Relaxed structures from a DFT study of Gd on Hf's site in HfZrO4 (Cmmm)

They can include metastable forms and reference structures, such as a clean host or a free molecule. Learned potentials proposed many of the starting structures, and made any amorphous part.

A periodic cell (GdHf11O48Zr12, charge -1), relaxed in r2SCAN:
72
Lattice="6.855 -6.8707 0 -6.855 -6.8707 0 0 0 -9.7154" pbc="T T T"
Zr 0 -10.302 -8.086
O -3.418 -8.991 -8.096
O 3.414 -8.99 -8.098
O -0.004 -8.187 -8.095
Zr -3.411 -6.874 -8.098
Zr 3.392 -6.874 -8.098
O 0 -5.551 -8.092
O -3.428 -4.757 -8.097
O 3.41 -4.757 -8.096
Zr -0.001 -3.429 -8.086
O 0.015 -12.345 -7.933
O -0.006 -1.388 -7.943
O -1.357 -10.265 -6.47
O 1.351 -10.257 -6.466
Hf 3.424 -10.308 -6.477
O -4.761 -6.878 -6.477
O -2.074 -6.872 -6.461
Hf -0.004 -6.87 -6.476
O 2.067 -6.875 -6.457
O 4.754 -6.869 -6.484
Hf 6.852 -6.872 -6.459
O -1.358 -3.481 -6.47
O 1.351 -3.477 -6.466
Hf 3.425 -3.438 -6.476
O -0.004 -12.398 -4.859
Zr -0.005 -10.301 -4.86
O -3.452 -8.987 -4.859
O 3.453 -8.987 -4.859
O -0.008 -8.189 -4.859
Zr -3.437 -6.874 -4.858
Zr 3.436 -6.873 -4.86
O -0.005 -5.553 -4.86
O -3.457 -4.76 -4.86
O 3.45 -4.76 -4.858
Zr -0.006 -3.443 -4.859
O -0.007 -1.347 -4.86
O -1.358 -10.263 -3.251
O 1.351 -10.258 -3.252
O -2.074 -6.871 -3.256
O 2.067 -6.874 -3.26
O -1.358 -3.481 -3.25
O 1.351 -3.478 -3.252
Hf -0.003 -0.004 -3.261
O -4.762 -6.877 -3.238
Hf -0.003 -6.872 -3.243
O 4.754 -6.872 -3.237
Hf -3.432 -3.438 -3.242
Hf 3.424 -3.438 -3.241
O 0.001 -12.347 -1.788
O -0.008 -1.39 -1.775
Zr -0.003 -10.304 -1.631
O -3.416 -8.991 -1.621
O 3.416 -8.99 -1.622
O -0.007 -8.187 -1.623
Zr -3.406 -6.876 -1.619
Zr 3.396 -6.874 -1.621
O -0.002 -5.552 -1.625
O -3.425 -4.758 -1.622
O 3.413 -4.758 -1.622
Zr -0.003 -3.431 -1.632
Gd -0.008 -13.724 -0.002
O -1.348 -10.339 0
O 1.343 -10.327 -0.003
O -4.653 -6.888 -0.003
O -2.055 -6.867 0
Hf -0.006 -6.863 -0.001
O 2.043 -6.874 -0.003
O 4.639 -6.87 0
Hf -3.429 -3.439 -0.002
O -1.349 -3.42 -0.001
O 1.343 -3.415 -0.002
Hf 3.425 -3.44 -0.002

A periodic cell (GdHf11O48Zr12, charge +1), relaxed in r2SCAN:
72
Lattice="6.855 -6.8707 0 -6.855 -6.8707 0 0 0 -9.7154" pbc="T T T"
O -1.329 -10.351 -9.688
Hf 3.455 -10.247 -9.712
O -2.197 -6.885 -9.712
O 4.581 -6.802 -9.705
O -5.247 -6.257 -8.944
O 0.47 -12.521 -8.188
Zr 0.069 -10.231 -8.117
O -3.456 -8.919 -8.113
O 3.397 -8.936 -8.085
O -0.015 -8.209 -8.087
Zr 3.303 -6.825 -8.108
O -0.06 -5.604 -8.131
O -3.278 -4.687 -8.095
O 3.361 -4.718 -8.114
Zr 0.013 -3.514 -8.076
Zr -3.384 -6.798 -8.011
O -0.033 -1.478 -7.866
O -1.323 -10.402 -6.557
O 4.78 -6.786 -6.555
Hf -3.426 -10.284 -6.489
O 1.365 -10.294 -6.476
Hf 3.456 -10.268 -6.471
Hf 0.007 -6.853 -6.457
O -2.096 -6.83 -6.453
O 1.363 -3.523 -6.463
O -4.778 -6.888 -6.43
O 2.059 -6.85 -6.43
O -1.337 -3.503 -6.449
Hf -0.006 -0.109 -6.42
O 0.005 -12.429 -4.893
Zr -0.006 -10.341 -4.874
O -3.416 -8.962 -4.87
O 3.488 -8.948 -4.851
O -0.036 -8.228 -4.898
Zr -3.488 -6.835 -4.882
Zr 3.505 -6.831 -4.877
O -3.452 -4.735 -4.86
O 3.469 -4.729 -4.867
Zr -0.002 -3.489 -4.853
O 0.008 -1.361 -4.862
O -0.011 -5.595 -4.845
Hf 0.01 -13.706 -3.254
Hf -3.422 -10.282 -3.254
O 1.346 -10.306 -3.257
Hf 0.068 -6.96 -3.264
O -2.038 -6.872 -3.308
O 2.087 -6.868 -3.297
O 1.372 -3.546 -3.272
O -1.346 -10.318 -3.242
Hf 3.433 -10.274 -3.244
O -4.73 -6.821 -3.211
O 4.769 -6.83 -3.222
O -1.354 -3.525 -3.25
O 0.071 -1.485 -1.937
Zr -3.236 -6.824 -1.785
O 0.006 -12.464 -1.666
Zr 0.033 -3.531 -1.662
Zr 0.008 -10.42 -1.627
O -3.474 -8.909 -1.606
O 3.437 -8.949 -1.639
O -0.06 -8.241 -1.636
Zr 3.363 -6.826 -1.638
O -0.066 -5.624 -1.635
O -3.421 -4.753 -1.586
O 3.405 -4.715 -1.621
Gd -0.208 -0.425 -0.08
Hf -3.415 -10.271 -0.002
O 1.374 -10.267 -0.022
Hf -0.06 -6.936 -0.033
O 1.978 -6.869 -0.031
O 1.34 -3.385 -0.006
O -1.305 -3.257 -0.033

A periodic cell (GdHf23O96Zr24, charge -1), relaxed in r2SCAN:
144
Lattice="-13.71 0 0 -6.855 -6.8707 9.7154 -6.855 6.8707 9.7154" pbc="T T T"
O -8.906 0.002 0.001
Hf -6.856 0.001 0
O -4.806 0.001 0
O -2.215 0.001 0.001
Zr -10.261 0.001 1.621
Zr -3.453 0 1.621
O -15.806 0.001 3.247
O -11.614 -0.001 3.248
Hf -6.856 0.001 3.246
Hf -13.71 0.001 3.276
O -8.925 0.001 3.26
O -4.785 0.001 3.26
Zr -6.855 -3.43 4.856
O -17.125 -2.112 4.855
O -10.294 -2.112 4.855
O -13.711 -1.333 4.904
O -6.856 -1.32 4.858
Zr -17.133 0.001 4.856
Zr -10.286 0.001 4.856
O -13.71 1.335 4.904
O -6.856 1.322 4.858
O -17.126 2.114 4.855
O -10.294 2.114 4.855
Zr -6.855 3.432 4.855
Hf -17.139 -3.43 6.476
O -15.057 -3.441 6.483
O -12.363 -3.441 6.483
Hf -10.281 -3.43 6.476
O -8.209 -3.394 6.461
O -5.501 -3.393 6.461
O -15.794 0.001 6.489
Hf -13.71 0.001 6.49
O -11.625 0 6.489
O -8.937 0.001 6.481
Hf -6.855 0.001 6.483
O -4.774 0.001 6.481
Hf -17.139 3.432 6.476
O -15.057 3.442 6.483
O -12.363 3.443 6.483
Hf -10.281 3.432 6.476
O -8.208 3.397 6.461
O -5.502 3.398 6.461
O -6.853 -5.48 7.916
O -6.856 5.484 7.921
O -13.71 -5.547 8.092
O -17.131 -4.755 8.088
O -10.29 -4.755 8.088
Zr -13.71 -3.441 8.097
Zr -6.855 -3.441 8.082
O -17.142 -2.113 8.104
O -10.278 -2.113 8.105
O -13.71 -1.325 8.107
O -6.855 -1.317 8.099
Zr -17.142 0.001 8.098
Zr -10.278 0.001 8.099
O -13.71 1.327 8.107
O -6.855 1.32 8.098
O -17.142 2.114 8.104
O -10.279 2.114 8.104
Zr -13.71 3.443 8.097
Zr -6.855 3.447 8.083
O -17.129 4.756 8.088
O -10.29 4.756 8.089
O -13.711 5.548 8.092
Gd -6.856 -6.863 9.716
O -19.222 -3.471 9.716
O -8.197 -3.474 9.716
Hf -17.14 -3.445 9.716
O -15.058 -3.443 9.716
O -12.362 -3.443 9.716
Hf -10.28 -3.446 9.716
O -18.485 0.001 9.716
O -15.792 0 9.716
Hf -13.71 0.001 9.716
O -11.628 0.001 9.716
O -8.935 0.001 9.716
Hf -6.855 0.004 9.716
Hf -17.14 3.446 9.716
O -15.058 3.445 9.716
O -12.362 3.444 9.716
Hf -10.28 3.446 9.716
O -19.222 3.472 9.716
O -8.198 3.471 9.716
O -18.351 6.868 9.715
O -13.709 -5.547 11.339
O -17.132 -4.755 11.343
O -10.291 -4.755 11.343
Zr -20.564 -3.441 11.349
Zr -13.71 -3.441 11.334
O -17.141 -2.113 11.327
O -10.278 -2.113 11.327
O -20.565 -1.317 11.332
O -13.71 -1.326 11.324
Zr -17.142 0.001 11.333
Zr -10.278 0 11.333
O -20.565 1.321 11.334
O -13.71 1.327 11.324
O -17.141 2.114 11.328
O -10.279 2.114 11.328
Zr -20.565 3.447 11.348
Zr -13.71 3.443 11.334
O -17.13 4.756 11.343
O -10.29 4.756 11.343
O -13.71 5.548 11.339
O -20.561 -5.479 11.515
O -20.566 5.485 11.511
O -15.057 -3.441 12.948
O -12.363 -3.44 12.949
Hf -20.565 0.001 12.949
O -15.794 0.001 12.943
Hf -13.71 0.001 12.941
O -11.626 0 12.943
O -15.057 3.442 12.949
O -12.363 3.442 12.949
O -21.918 -3.394 12.97
O -19.211 -3.393 12.971
Hf -17.139 -3.43 12.956
Hf -10.28 -3.43 12.956
O -22.647 0 12.95
O -18.483 0.001 12.95
O -21.918 3.397 12.97
O -19.212 3.398 12.97
Hf -17.139 3.432 12.956
Hf -10.281 3.431 12.956
O -13.71 -1.334 14.527
O -13.71 1.335 14.527
Zr -20.565 -3.43 14.576
O -17.125 -2.112 14.577
O -10.294 -2.112 14.576
O -20.565 -1.32 14.573
Zr -17.133 0.001 14.576
Zr -10.286 0 14.576
O -20.565 1.321 14.573
O -17.126 2.114 14.577
O -10.294 2.114 14.577
Zr -20.565 3.432 14.576
O -22.635 0.001 16.172
Hf -20.565 0.001 16.186
O -18.495 0 16.171
O -15.806 0.001 16.184
Hf -13.71 0 16.155
O -11.614 -0.001 16.184
Zr -23.969 0 17.811
Zr -17.161 0 17.811

A periodic cell (GdHf23O96Zr24, charge +1), relaxed in r2SCAN:
144
Lattice="-13.71 0 0 -6.855 -6.8707 9.7154 -6.855 6.8707 9.7154" pbc="T T T"
O -9.089 -0.004 0.012
Zr -3.54 0.007 1.627
Zr -10.248 0.058 1.761
O -15.776 0.067 3.196
Hf -13.698 -0.121 3.35
O -8.945 0.018 3.299
Hf -6.853 -0.003 3.262
O -4.796 -0.005 3.291
O -11.621 -0.026 3.356
O -17.105 -2.114 4.854
O -10.281 -2.109 4.874
O -13.721 -1.366 4.925
O -6.872 -1.347 4.852
Zr -17.096 0.005 4.86
Zr -10.284 0.013 4.934
O -13.709 1.293 4.904
O -6.867 1.293 4.87
O -17.105 2.111 4.869
O -10.286 2.124 4.867
Zr -13.705 3.389 4.859
Zr -6.844 3.416 4.853
O -5.486 3.33 6.448
O -15.063 -3.475 6.493
O -12.361 -3.473 6.485
O -8.198 -3.471 6.479
O -5.507 -3.45 6.464
Hf -17.146 -3.422 6.477
Hf -10.274 -3.433 6.48
Hf -6.837 -0.063 6.477
O -15.784 0.002 6.494
Hf -13.708 -0.002 6.533
O -11.628 0.003 6.525
O -8.92 -0.011 6.519
O -4.756 -0.013 6.467
Hf -17.14 3.433 6.474
O -15.058 3.437 6.483
O -12.365 3.429 6.483
Hf -10.27 3.433 6.489
O -8.2 3.359 6.461
O -6.779 5.387 7.782
O -6.829 -5.61 8.023
O -13.785 -5.582 8.087
O -17.16 -4.779 8.112
O -10.303 -4.758 8.094
Zr -6.846 -3.565 8.095
Zr -13.698 -3.455 8.103
O -17.121 -2.117 8.101
O -10.263 -2.121 8.111
O -6.846 -1.386 8.092
O -13.711 -1.343 8.112
Zr -17.135 0.003 8.099
Zr -10.269 -0.004 8.121
O -13.716 1.32 8.121
O -6.84 1.259 8.108
O -17.142 2.135 8.113
O -10.253 2.12 8.127
Zr -6.837 3.341 8.057
Zr -13.71 3.426 8.101
O -17.201 4.816 8.106
O -10.294 4.774 8.09
O -13.782 5.541 8.098
Gd -7.051 6.443 9.646
O -9.128 -6.831 9.736
O -12.353 -3.465 9.717
O -19.192 -3.437 9.709
Hf -17.111 -3.427 9.736
O -15.041 -3.443 9.713
Hf -10.265 -3.448 9.72
Hf -6.838 -0.074 9.684
O -18.481 -0.01 9.711
O -15.795 0.003 9.719
Hf -13.714 -0.016 9.728
O -11.625 -0.008 9.722
O -8.913 -0.03 9.716
O -19.238 3.503 9.72
Hf -17.144 3.466 9.724
O -15.069 3.462 9.715
O -12.362 3.461 9.717
Hf -10.281 3.465 9.719
O -8.173 3.599 9.7
Hf -13.79 6.858 9.728
O -11.738 6.86 9.708
O -8.172 -3.534 9.754
O -18.967 -6.257 10.524
O -20.107 -5.664 11.275
O -13.762 -5.567 11.34
O -10.334 -4.766 11.338
Zr -13.695 -3.451 11.338
Zr -20.492 -3.377 11.325
O -17.149 -2.093 11.336
O -10.245 -2.123 11.338
O -20.54 -1.358 11.347
O -13.709 -1.343 11.321
Zr -17.148 0.021 11.329
Zr -10.257 -0.004 11.302
O -20.571 1.263 11.311
O -13.721 1.322 11.318
O -17.154 2.141 11.327
O -10.247 2.117 11.311
Zr -13.715 3.429 11.337
O -17.2 4.811 11.332
O -13.765 5.549 11.345
O -17.011 -4.711 11.384
Zr -20.567 3.35 11.368
O -10.296 4.766 11.36
O -20.596 5.392 11.6
O -21.871 -3.568 12.899
O -12.344 -3.477 12.948
Hf -10.265 -3.458 12.949
O -22.643 -0.008 12.943
O -15.795 0 12.938
Hf -13.726 -0.02 12.926
O -11.633 0.002 12.898
O -15.07 3.442 12.944
O -12.367 3.431 12.947
O -19.196 -3.439 12.971
Hf -17.107 -3.398 12.978
O -15.034 -3.42 12.96
Hf -20.556 -0.008 12.968
O -18.482 0 12.96
O -21.921 3.335 12.986
O -19.221 3.358 12.988
Hf -10.283 3.421 12.956
Hf -17.15 3.456 12.963
O -13.685 -1.343 14.517
Zr -10.344 -0.002 14.487
O -13.703 1.317 14.511
O -17.11 -2.096 14.602
O -10.275 -2.117 14.558
O -20.576 -1.358 14.558
Zr -17.1 0.013 14.568
O -20.562 1.283 14.582
O -17.123 2.119 14.569
O -10.303 2.102 14.578
Zr -20.576 3.375 14.596
Zr -13.72 3.42 14.568
O -22.617 -0.009 16.101
Hf -13.705 0.01 16.138
Hf -20.515 -0.044 16.181
O -18.497 -0.001 16.162
O -15.802 0.013 16.21
O -11.587 0.02 16.177
Zr -23.819 0.029 17.625
Zr -17.209 0.018 17.808

A periodic cell (GdHf11O48Zr12, charge +1), relaxed in HSE06:
72
Lattice="6.855 -6.8707 0 -6.855 -6.8707 0 0 0 -9.7154" pbc="T T T"
O -1.315 -10.354 -9.69
Hf 3.453 -10.254 -9.711
O -2.229 -6.881 -9.708
O 4.561 -6.8 -9.707
O -5.255 -6.238 -8.946
O 0.485 -12.521 -8.206
Zr 0.072 -10.223 -8.122
O -3.463 -8.908 -8.111
O 3.398 -8.93 -8.089
O -0.022 -8.218 -8.088
Zr 3.305 -6.824 -8.107
O -0.061 -5.603 -8.127
O -3.276 -4.696 -8.088
O 3.36 -4.723 -8.116
Zr 0.018 -3.522 -8.077
Zr -3.386 -6.793 -8
O -0.022 -1.498 -7.863
O -1.305 -10.399 -6.562
O 4.776 -6.793 -6.551
Hf -3.422 -10.284 -6.49
O 1.355 -10.294 -6.485
Hf 3.461 -10.265 -6.471
Hf 0.009 -6.857 -6.455
O -2.108 -6.836 -6.455
O -1.321 -3.51 -6.451
O 1.353 -3.533 -6.464
O -4.754 -6.883 -6.413
O 2.071 -6.853 -6.434
Hf 0.004 -0.116 -6.423
O 0.009 -12.427 -4.9
Zr -0.004 -10.346 -4.881
O -3.417 -8.955 -4.868
O 3.49 -8.939 -4.853
O -0.033 -8.236 -4.893
Zr -3.479 -6.835 -4.872
Zr 3.505 -6.828 -4.876
O -3.45 -4.741 -4.859
O 3.477 -4.736 -4.867
Zr -0.001 -3.488 -4.856
O 0.01 -1.366 -4.869
O -0.012 -5.592 -4.847
Hf 0.011 -13.703 -3.258
Hf -3.422 -10.282 -3.253
O -1.333 -10.315 -3.25
O 1.335 -10.3 -3.263
Hf 0.068 -6.958 -3.259
O -2.055 -6.871 -3.282
O 2.095 -6.866 -3.292
O 1.359 -3.555 -3.273
O -1.34 -3.528 -3.254
Hf 3.434 -10.269 -3.244
O -4.715 -6.823 -3.214
O 4.756 -6.834 -3.221
O 0.077 -1.489 -1.934
Zr -3.246 -6.822 -1.777
O 0.009 -12.445 -1.685
Zr 0.031 -3.526 -1.664
Zr 0.008 -10.418 -1.634
O -3.477 -8.9 -1.607
O 3.438 -8.94 -1.634
O -0.069 -8.245 -1.634
Zr 3.356 -6.822 -1.635
O -0.074 -5.615 -1.628
O -3.425 -4.76 -1.591
O 3.402 -4.72 -1.62
Gd -0.215 -0.428 -0.074
Hf -3.414 -10.265 -0.002
O 1.361 -10.253 -0.025
Hf -0.064 -6.935 -0.032
O 1.981 -6.869 -0.025
O 1.331 -3.389 -0.009
O -1.295 -3.264 -0.03

A periodic cell (GdHf11O48Zr12, charge -1), relaxed in HSE06:
72
Lattice="6.855 -6.8707 0 -6.855 -6.8707 0 0 0 -9.7154" pbc="T T T"
Zr -0.001 -10.304 -8.081
O -3.416 -8.984 -8.096
O 3.412 -8.983 -8.096
O -0.004 -8.193 -8.095
Zr -3.405 -6.874 -8.098
Zr 3.391 -6.874 -8.1
O 0 -5.547 -8.093
O -3.424 -4.763 -8.096
O 3.409 -4.763 -8.095
Zr -0.002 -3.432 -8.084
O 0.006 -12.334 -7.928
O -0.006 -1.404 -7.936
O -1.347 -10.263 -6.466
O 1.34 -10.256 -6.463
Hf 3.424 -10.309 -6.475
O -4.747 -6.877 -6.479
O -2.085 -6.871 -6.462
Hf -0.006 -6.871 -6.474
O 2.077 -6.874 -6.458
O 4.739 -6.87 -6.483
Hf 6.851 -6.872 -6.462
O -1.347 -3.483 -6.467
O 1.34 -3.48 -6.465
Hf 3.425 -3.437 -6.475
O -0.004 -12.394 -4.859
Zr -0.005 -10.302 -4.858
O -3.454 -8.979 -4.859
O 3.454 -8.978 -4.86
O -0.007 -8.197 -4.859
Zr -3.435 -6.874 -4.861
Zr 3.433 -6.873 -4.859
O -0.004 -5.545 -4.859
O -3.457 -4.768 -4.859
O 3.449 -4.768 -4.86
Zr -0.005 -3.443 -4.86
O -0.006 -1.35 -4.859
O -1.348 -10.261 -3.253
O 1.341 -10.257 -3.254
O -2.085 -6.871 -3.258
O 2.078 -6.874 -3.259
O -1.347 -3.483 -3.252
O 1.339 -3.479 -3.253
Hf -0.002 -0.002 -3.257
Hf 3.423 -10.308 -3.244
O -4.746 -6.876 -3.239
Hf -0.003 -6.873 -3.244
O 4.74 -6.872 -3.237
Hf 3.424 -3.438 -3.244
O 0.001 -12.333 -1.79
O -0.006 -1.404 -1.782
Zr -0.003 -10.304 -1.637
O -3.415 -8.984 -1.622
O 3.414 -8.984 -1.622
O -0.007 -8.194 -1.623
Zr -3.401 -6.874 -1.619
Zr 3.394 -6.874 -1.619
O -0.002 -5.546 -1.626
O -3.422 -4.763 -1.622
O 3.411 -4.762 -1.623
Zr -0.003 -3.431 -1.635
Gd -0.006 -13.73 -0.001
O -1.334 -10.336 -0.002
O 1.328 -10.328 -0.003
O -4.627 -6.881 -0.002
O -2.062 -6.867 -0.001
Hf -0.005 -6.865 -0.002
O 2.051 -6.874 -0.003
O 4.618 -6.871 -0.001
Hf -3.431 -3.438 -0.001
O -1.337 -3.419 -0.001
O 1.33 -3.414 -0.002
Hf 3.424 -3.439 -0.001

A periodic cell (GdHf11O48Zr12, net moment 1 μB), relaxed in HSE06:
72
Lattice="6.855 -6.8707 0 -6.855 -6.8707 0 0 0 -9.7154" pbc="T T T"
O -4.648 -6.902 -9.706
O 4.641 -6.901 -9.706
O -1.333 -3.41 -9.693
O 1.326 -3.411 -9.693
Zr -0.004 -10.28 -8.086
O -3.397 -8.989 -8.104
O 3.391 -8.989 -8.104
O -0.004 -8.201 -8.101
Zr -3.384 -6.881 -8.112
Zr 3.378 -6.882 -8.11
O -0.003 -5.6 -8.095
O -3.416 -4.772 -8.094
O 3.408 -4.773 -8.094
Zr -0.004 -3.616 -8.096
O -0.004 -12.314 -7.909
O -0.002 -1.405 -7.927
Hf -3.422 -10.304 -6.482
Hf 3.414 -10.303 -6.481
O -1.339 -10.249 -6.457
O 1.332 -10.248 -6.458
O -4.78 -6.91 -6.51
O -2.087 -6.886 -6.458
Hf -0.004 -6.913 -6.455
O 2.079 -6.886 -6.458
O 4.772 -6.909 -6.51
O -1.338 -3.447 -6.501
O 1.331 -3.445 -6.501
Hf -0.004 -13.614 -6.375
O -3.467 -8.987 -4.859
O 3.46 -8.986 -4.859
Zr -3.437 -6.888 -4.858
Zr 3.43 -6.887 -4.859
O -0.002 -5.527 -4.887
O -3.462 -4.777 -4.874
O 3.453 -4.777 -4.874
Zr -0.004 -3.415 -4.87
O -0.004 -1.325 -4.865
O -0.003 -12.364 -4.814
Zr -0.004 -10.256 -4.838
O -0.004 -8.177 -4.835
O -1.353 -10.248 -3.252
O 1.346 -10.247 -3.252
O -2.091 -6.861 -3.264
O 2.084 -6.862 -3.264
O -1.334 -3.467 -3.254
O 1.327 -3.466 -3.254
O -4.75 -6.884 -3.239
O 4.743 -6.883 -3.238
Hf -0.003 -6.808 -3.245
Hf -3.429 -3.451 -3.244
Hf 3.422 -3.451 -3.243
Hf -0.003 -0.027 -3.23
O -0.002 -12.309 -1.821
O -0.003 -8.179 -1.65
O -0.003 -1.375 -1.726
Zr -0.003 -10.274 -1.648
O -3.421 -8.993 -1.624
O 3.415 -8.994 -1.624
Zr -3.41 -6.888 -1.619
Zr 3.402 -6.89 -1.619
O -0.004 -5.53 -1.608
O -3.42 -4.776 -1.621
O 3.412 -4.776 -1.621
Zr -0.004 -3.404 -1.625
Gd -0.003 -13.573 -0.033
O -1.33 -10.351 -0.008
O 1.323 -10.35 -0.008
O -2.059 -6.877 -0.009
Hf -0.004 -6.907 -0.033
O 2.052 -6.878 -0.009
Hf -3.436 -3.443 -0.004
Hf 3.429 -3.443 -0.004

A periodic cell (GdHf11O48Zr12, charge +1), relaxed in DD-RSH-CAM:
72
Lattice="6.855 -6.8707 0 -6.855 -6.8707 0 0 0 -9.7154" pbc="T T T"
O -1.31 -10.353 -9.689
O -2.237 -6.875 -9.708
O 4.548 -6.812 -9.708
O -5.269 -6.233 -8.907
O 0.489 -12.525 -8.178
Zr 0.073 -10.212 -8.119
O -3.464 -8.916 -8.115
O 3.397 -8.937 -8.092
O -0.019 -8.211 -8.094
Zr 3.302 -6.831 -8.106
O -0.055 -5.6 -8.122
O -3.287 -4.697 -8.086
O 3.37 -4.726 -8.113
Zr 0.02 -3.515 -8.077
Zr -3.39 -6.795 -7.996
O -0.026 -1.49 -7.871
O -1.302 -10.383 -6.555
Hf -3.423 -10.284 -6.491
O 1.35 -10.287 -6.483
Hf 3.462 -10.267 -6.471
Hf 0.009 -6.857 -6.453
O -2.111 -6.838 -6.463
O 4.765 -6.805 -6.549
O -1.317 -3.503 -6.452
O 1.349 -3.526 -6.464
O -4.756 -6.893 -6.409
O 2.075 -6.853 -6.436
Hf 0 -0.118 -6.419
O 0.003 -12.429 -4.893
Zr -0.002 -10.343 -4.88
O -3.418 -8.961 -4.868
O 3.484 -8.945 -4.852
O -0.029 -8.23 -4.893
Zr -3.478 -6.841 -4.878
Zr 3.507 -6.835 -4.876
O -0.011 -5.59 -4.852
O -3.45 -4.743 -4.861
O 3.475 -4.74 -4.872
Zr 0 -3.49 -4.856
O 0.009 -1.365 -4.865
Hf 0.009 -13.707 -3.253
Hf -3.418 -10.288 -3.256
O -1.327 -10.313 -3.251
O 1.33 -10.298 -3.261
Hf 0.069 -6.953 -3.266
O -2.054 -6.87 -3.29
O 2.099 -6.867 -3.292
O -1.336 -3.52 -3.257
O 1.356 -3.546 -3.274
Hf 3.433 -10.275 -3.247
O -4.711 -6.833 -3.22
O 4.749 -6.84 -3.223
O 0.07 -1.482 -1.918
Zr -3.239 -6.83 -1.785
O 0.007 -12.434 -1.699
Zr 0.03 -3.519 -1.67
Zr 0.006 -10.408 -1.633
O -3.461 -8.912 -1.61
O 3.435 -8.95 -1.635
O -0.062 -8.231 -1.634
Zr 3.353 -6.831 -1.637
O -0.063 -5.612 -1.634
O -3.421 -4.762 -1.596
O 3.406 -4.725 -1.622
Gd -0.217 -0.398 -0.071
Hf -3.414 -10.272 -0.003
O 1.358 -10.262 -0.022
Hf 3.454 -10.257 0.001
Hf -0.056 -6.919 -0.034
O 1.984 -6.868 -0.025
O 1.328 -3.393 -0.013
O -1.29 -3.281 -0.031

A periodic cell (GdHf11O48Zr12, charge -1), relaxed in DD-RSH-CAM:
72
Lattice="6.855 -6.8707 0 -6.855 -6.8707 0 0 0 -9.7154" pbc="T T T"
Zr -0.002 -10.304 -8.084
O -3.416 -8.986 -8.097
O 3.411 -8.985 -8.097
O -0.004 -8.192 -8.094
Zr -3.399 -6.873 -8.099
Zr 3.387 -6.873 -8.098
O -0.002 -5.55 -8.093
O -3.422 -4.76 -8.096
O 3.408 -4.76 -8.096
Zr -0.003 -3.433 -8.084
O 0.002 -12.335 -7.922
O -0.005 -1.405 -7.928
O -1.342 -10.263 -6.467
O 1.335 -10.258 -6.465
Hf 3.424 -10.308 -6.476
O -4.74 -6.875 -6.481
O -2.089 -6.871 -6.459
Hf -0.004 -6.871 -6.475
O 2.081 -6.874 -6.457
O 4.734 -6.871 -6.483
Hf 6.851 -6.872 -6.455
O -1.342 -3.482 -6.466
O 1.335 -3.479 -6.465
Hf 3.424 -3.438 -6.476
O -0.003 -12.393 -4.859
Zr -0.004 -10.301 -4.859
O -3.453 -8.981 -4.859
O 3.451 -8.981 -4.859
O -0.006 -8.194 -4.859
Zr -3.438 -6.873 -4.859
Zr 3.434 -6.873 -4.86
O -0.004 -5.549 -4.859
O -3.457 -4.764 -4.859
O 3.449 -4.764 -4.859
Zr -0.005 -3.443 -4.859
O -0.005 -1.35 -4.859
O -1.341 -10.262 -3.253
O 1.335 -10.259 -3.253
O -2.088 -6.871 -3.26
O 2.081 -6.873 -3.261
O -1.342 -3.482 -3.252
O 1.335 -3.479 -3.253
Hf -0.003 -0.002 -3.263
Hf 3.424 -10.308 -3.242
O -4.741 -6.875 -3.237
Hf -0.003 -6.872 -3.244
O 4.734 -6.872 -3.236
Hf 3.424 -3.437 -3.243
O -0.001 -12.335 -1.796
O -0.005 -1.405 -1.791
Zr -0.003 -10.305 -1.634
O -3.415 -8.985 -1.622
O 3.412 -8.985 -1.622
O -0.005 -8.192 -1.624
Zr -3.397 -6.873 -1.62
Zr 3.389 -6.873 -1.62
O -0.002 -5.549 -1.625
O -3.421 -4.761 -1.622
O 3.41 -4.76 -1.623
Zr -0.003 -3.434 -1.635
Gd -0.005 -13.733 -0.002
O -1.332 -10.337 -0.001
O 1.326 -10.332 -0.002
O -4.616 -6.877 -0.002
O -2.062 -6.869 -0.001
Hf -0.004 -6.867 -0.001
O 2.054 -6.873 -0.002
O 4.607 -6.871 -0.001
Hf -3.43 -3.438 -0.002
O -1.332 -3.414 -0.001
O 1.326 -3.411 -0.002
Hf 3.424 -3.438 -0.002

A periodic cell (GdHf11O48Zr12, net moment 1 μB), relaxed in DD-RSH-CAM:
72
Lattice="6.855 -6.8707 0 -6.855 -6.8707 0 0 0 -9.7154" pbc="T T T"
O -4.632 -6.897 -9.707
O 4.625 -6.897 -9.707
O -1.327 -3.421 -9.694
O 1.319 -3.422 -9.694
Zr -0.004 -10.277 -8.078
O -3.403 -8.99 -8.103
O 3.396 -8.99 -8.103
O -0.004 -8.199 -8.1
Zr -3.388 -6.88 -8.105
Zr 3.381 -6.88 -8.105
O -0.003 -5.61 -8.095
O -3.413 -4.77 -8.094
O 3.405 -4.77 -8.094
Zr -0.004 -3.633 -8.097
O -0.004 -12.309 -7.902
O -0.003 -1.409 -7.928
Hf -3.426 -10.305 -6.479
Hf 3.419 -10.305 -6.479
O -1.34 -10.249 -6.458
O 1.332 -10.249 -6.458
O -4.776 -6.901 -6.506
O -2.09 -6.886 -6.456
O 2.083 -6.887 -6.456
O 4.769 -6.901 -6.506
O -1.331 -3.458 -6.502
O 1.324 -3.456 -6.502
Hf -0.003 -13.601 -6.367
Hf -0.003 -6.918 -6.45
O -3.464 -8.986 -4.86
O 3.458 -8.987 -4.86
Zr -3.44 -6.885 -4.857
Zr 3.433 -6.884 -4.857
O -0.003 -5.53 -4.887
O -3.459 -4.773 -4.871
O 3.451 -4.773 -4.872
Zr -0.004 -3.412 -4.869
O -0.004 -1.32 -4.872
O -0.003 -12.363 -4.814
Zr -0.004 -10.254 -4.846
O -0.004 -8.177 -4.834
O -1.345 -10.246 -3.254
O 1.338 -10.245 -3.254
O -2.092 -6.862 -3.265
O 2.085 -6.863 -3.266
O -1.332 -3.465 -3.256
O 1.325 -3.465 -3.255
O -4.746 -6.884 -3.237
O 4.739 -6.883 -3.237
Hf -0.004 -6.806 -3.246
Hf -3.429 -3.45 -3.245
Hf 3.422 -3.45 -3.245
Hf -0.003 -0.036 -3.24
O -0.003 -12.31 -1.834
O -0.004 -8.18 -1.652
O -0.003 -1.375 -1.734
Zr -0.003 -10.276 -1.647
O -3.419 -8.995 -1.623
O 3.413 -8.995 -1.624
Zr -3.405 -6.886 -1.623
Zr 3.398 -6.887 -1.623
O -0.004 -5.535 -1.607
O -3.42 -4.771 -1.621
O 3.413 -4.771 -1.622
Zr -0.004 -3.403 -1.631
Gd -0.004 -13.563 -0.034
O -1.325 -10.349 -0.005
O 1.318 -10.348 -0.005
O -2.062 -6.88 -0.006
Hf -0.004 -6.915 -0.035
O 2.055 -6.881 -0.006
Hf -3.434 -3.443 -0.003
Hf 3.427 -3.444 -0.003
